Relaxed structures: ScNiAl

Films of ScNiAl with (10-10) faces were cut to different thicknesses. Each has the bulk's composition, and bare surfaces. Indices refer to the conventional cell of the ordered crystal (P-62m). The in-plane lattice was held at the bulk's, and all atoms relaxed.

ScNiAl (P-62m), relaxed in r2SCAN:
{"group": "P-62m", "cell": {"a": 6.815, "c": 3.519}, "sites": [["Al", "3g", 0, 0.7525, 0.5], ["Ni", "1a", 0, 0, 0], ["Ni", "2d", "1/3", "2/3", 0.5], ["Sc", "3f", 0, 0.4132, 0]]}

ScNiAl (P-62m), relaxed in PBEsol:
{"group": "P-62m", "cell": {"a": 6.778, "c": 3.498}, "sites": [["Al", "3g", 0, 0.7506, 0.5], ["Ni", "1a", 0, 0, 0], ["Ni", "2d", "1/3", "2/3", 0.5], ["Sc", "3f", 0, 0.4125, 0]]}

The (10-10) surface of ScNiAl (P-62m), 5.9 Å film, relaxed in r2SCAN:
9
Lattice="6.8145 0 0 0 3.5187 0 0 0 17.872" pbc="T T F"
Sc 4.897 0 6.686
Ni 6.786 1.759 7.147
Al 2.484 1.759 7.485
Sc 0.58 0 8.936
Ni 3.476 0 8.936
Al 5.092 1.759 8.936
Al 2.484 1.759 10.387
Ni 6.786 1.759 10.725
Sc 4.897 0 11.186

The (10-10) surface of ScNiAl (P-62m), 5.9 Å film, relaxed in PBEsol:
9
Lattice="6.7778 0 0 0 3.4981 0 0 0 17.872" pbc="T T F"
Sc 4.881 0 6.696
Ni 6.75 1.749 7.152
Al 2.461 1.749 7.474
Sc 0.569 0 8.936
Ni 3.455 0 8.936
Al 5.07 1.749 8.936
Al 2.461 1.749 10.398
Ni 6.75 1.749 10.72
Sc 4.881 0 11.176

The (10-10) surface of ScNiAl (P-62m), 11.8 Å film, relaxed in r2SCAN:
18
Lattice="6.8145 0 0 0 3.5187 0 0 0 23.7885" pbc="T T F"
Sc 4.862 0 6.707
Ni 6.774 1.759 7.165
Al 2.484 1.759 7.443
Ni 3.44 0 8.908
Sc 0.593 0 8.972
Al 5.094 1.759 9.008
Al 2.576 1.759 10.391
Ni 0.018 1.759 10.909
Sc 4.825 0 11.385
Sc 1.417 0 12.403
Ni 3.426 1.759 12.88
Al 5.984 1.759 13.398
Sc 4 0 14.816
Al 1.687 1.759 14.781
Ni 0.032 0 14.881
Al 5.892 1.759 16.345
Ni 3.366 1.759 16.623
Sc 1.454 0 17.081

The (10-10) surface of ScNiAl (P-62m), 11.8 Å film, relaxed in PBEsol:
18
Lattice="6.7778 0 0 0 3.4981 0 0 0 23.7885" pbc="T T F"
Sc 4.858 0 6.74
Ni 6.738 1.749 7.193
Al 2.46 1.749 7.437
Ni 3.417 0 8.912
Sc 0.587 0 8.987
Al 5.075 1.749 9.031
Al 2.555 1.749 10.405
Ni 0.019 1.749 10.919
Sc 4.793 0 11.384
Sc 1.404 0 12.404
Ni 3.408 1.749 12.869
Al 5.944 1.749 13.383
Sc 3.975 0 14.801
Al 1.686 1.749 14.758
Ni 0.028 0 14.877
Al 5.849 1.749 16.352
Ni 3.349 1.749 16.595
Sc 1.469 0 17.049

The (10-10) surface of ScNiAl (P-62m), 17.7 Å film, relaxed in r2SCAN:
27
Lattice="6.8145 0 0 0 3.5187 0 0 0 29.705" pbc="T T F"
Sc 4.846 0 6.712
Ni 6.765 1.759 7.172
Al 2.483 1.759 7.45
Ni 3.436 0 8.929
Sc 0.59 0 8.977
Al 5.093 1.759 9.019
Al 2.565 1.759 10.406
Ni 0.014 1.759 10.921
Sc 4.824 0 11.411
Sc 1.417 0 12.425
Ni 3.419 1.759 12.901
Al 5.987 1.759 13.395
Ni 0.011 0 14.853
Sc 4.01 0 14.853
Al 1.691 1.759 14.853
Al 5.987 1.759 16.31
Ni 3.419 1.759 16.804
Sc 1.417 0 17.28
Sc 4.824 0 18.294
Ni 0.014 1.759 18.784
Al 2.565 1.759 19.299
Sc 0.59 0 20.728
Al 5.093 1.759 20.686
Ni 3.436 0 20.776
Al 2.483 1.759 22.255
Ni 6.765 1.759 22.533
Sc 4.846 0 22.993

The (10-10) surface of ScNiAl (P-62m), 17.7 Å film, relaxed in PBEsol:
27
Lattice="6.7778 0 0 0 3.4981 0 0 0 29.705" pbc="T T F"
Sc 4.848 0 6.764
Ni 6.732 1.749 7.216
Al 2.459 1.749 7.464
Ni 3.415 0 8.948
Sc 0.587 0 9.007
Al 5.075 1.749 9.059
Al 2.545 1.749 10.437
Ni 0.015 1.749 10.948
Sc 4.792 0 11.426
Sc 1.403 0 12.444
Ni 3.397 1.749 12.908
Al 5.943 1.749 13.393
Ni 0.006 0 14.853
Sc 3.987 0 14.853
Al 1.691 1.749 14.853
Al 5.943 1.749 16.312
Ni 3.397 1.749 16.797
Sc 1.403 0 17.261
Sc 4.792 0 18.279
Ni 0.015 1.749 18.757
Al 2.545 1.749 19.268
Al 5.075 1.749 20.646
Sc 0.587 0 20.698
Ni 3.415 0 20.757
Al 2.459 1.749 22.241
Ni 6.732 1.749 22.489
Sc 4.848 0 22.941
